Relaxed structures: Hf3Ge2

One point defect at a time was put into Hf3Ge2: Hf vacancy (6-fold site); B interstitial. The perfect cell has 30 atoms. Its lattice was held, and the atoms relaxed.

Hf3Ge2 (P4/mbm), relaxed in PBE (GPAW):
{"group": "P4/mbm", "cell": {"a": 7.177, "c": 3.702}, "sites": [["Ge", "4g", 0.1311, 0.3689, 0], ["Hf", "2a", 0, 0, 0], ["Hf", "4h", 0.1698, 0.6698, 0.5]]}

A neutral Hf vacancy (6-fold site) in Hf3Ge2 (P4/mbm), 30-atom cell, relaxed in PBE (GPAW):
{"group": "Amm2", "cell": {"a": 11.106, "b": 10.149, "c": 10.149}, "sites": [["Ge", "2b", 0.5, 0, 0.1314], ["Ge", "2b", 0.5, 0, 0.8701], ["Ge", "4c", 0.1555, 0, 0.8594], ["Ge", "4c", 0.1696, 0, 0.128], ["Ge", "4e", 0.5, 0.1314, 0.5024], ["Ge", "8f", 0.165, 0.1297, 0.5023], ["Hf", "2a", 0, 0, 0.3255], ["Hf", "4c", 0.3324, 0, 0.6721], ["Hf", "4c", 0.3331, 0, 0.3322], ["Hf", "4d", 0, 0.1699, 0.0021], ["Hf", "4e", 0.5, 0.2499, 0.2506], ["Hf", "8f", 0.1671, 0.2493, 0.2509], ["Hf", "8f", 0.3318, 0.1703, 0.9991]]}

A neutral B interstitial in Hf3Ge2 (P4/mbm), 30-atom cell, relaxed in PBE (GPAW):
{"group": "P4/m", "cell": {"a": 7.177, "c": 11.106}, "sites": [["B", "1a", 0, 0, 0], ["Ge", "4k", 0.1294, 0.6318, 0.5], ["Ge", "8l", 0.1325, 0.6288, 0.1701], ["Hf", "1b", 0, 0, 0.5], ["Hf", "1d", 0.5, 0.5, 0.5], ["Hf", "2g", 0, 0, 0.1997], ["Hf", "2h", 0.5, 0.5, 0.1615], ["Hf", "4j", 0.1605, 0.3148, 0], ["Hf", "8l", 0.1733, 0.3338, 0.3353]]}
